Computed properties of CdHg2Mg3Te6 (P3m1)

This crystal was built from CdHg2Zn3Te6 (P3m1; itself made from HgTe by substitution) by replacing Zn by Mg.

Quantum ESPRESSO relaxed the cell in LDA, with GBRV 1.5 ultrasoft LDA pseudopotentials, cutoffs of 45 Ry for the orbitals and 360 Ry for the density, and Gaussian smearing of 0.02 eV. That geometry also served for revTPSS (VASP). A copy was also relaxed with the machine-learned potential PET-OMAD-S.

Computing times, on virtual CPUs of a shared server
Method | k-points | One run
LDA (Quantum ESPRESSO) | 7×7×1 | 2.6 min on 6 CPUs
revTPSS (VASP) | 7×7×1 | not given
PET-OMAD-S | n/a | under 1 s on 1 CPU
One run is the wall time to compute the 12-atom cell from scratch, at fixed geometry with those k-points, plus any analysis of its bands, orbitals and charges, which differs between methods.

Spin-orbit coupling is left out of the properties listed below, though the crystal holds Hg and Te.

The crystal is trigonal (P3m1). Its primitive cell in POSCAR format:
CdHg2Mg3Te6
1.0
2.2692 -3.9303 0
2.2692 3.9303 0
0 0 22.1222
Mg Cd Te Hg
3 1 6 2
Direct
0.3333 0.6667 0.3345
0 0 0.4998
0.6667 0.3333 0.6645
0.3333 0.6667 0.8313
0 0 0.1257
0.6667 0.3333 0.2955
0.3333 0.6667 0.4595
0 0 0.6246
0.6667 0.3333 0.7892
0.3333 0.6667 0.9569
0 0 0.9997
0.6667 0.3333 0.1688

Mg has 4 Te at 2.76 to 2.77 Å; Cd has 4 Te at 2.78 Å; Hg has 4 Te at 2.79 to 2.80 Å.

At 0 K, PET-OMAD-S finds a vibration that is very soft or unstable.

Method | Band gap (eV) | Formation energy (eV/atom) | Volume per atom (Å³)
LDA | 0.18 | −0.510 | 32.88
PET-OMAD-S | n/a | −0.518 | 33.92
revTPSS | 0.51 | n/a | n/a

The LDA gap is so narrow that the bands may be crossed or inverted. Local-orbital PBE+D3(BJ) in the program CP2K has no result, as it failed a test of convergence.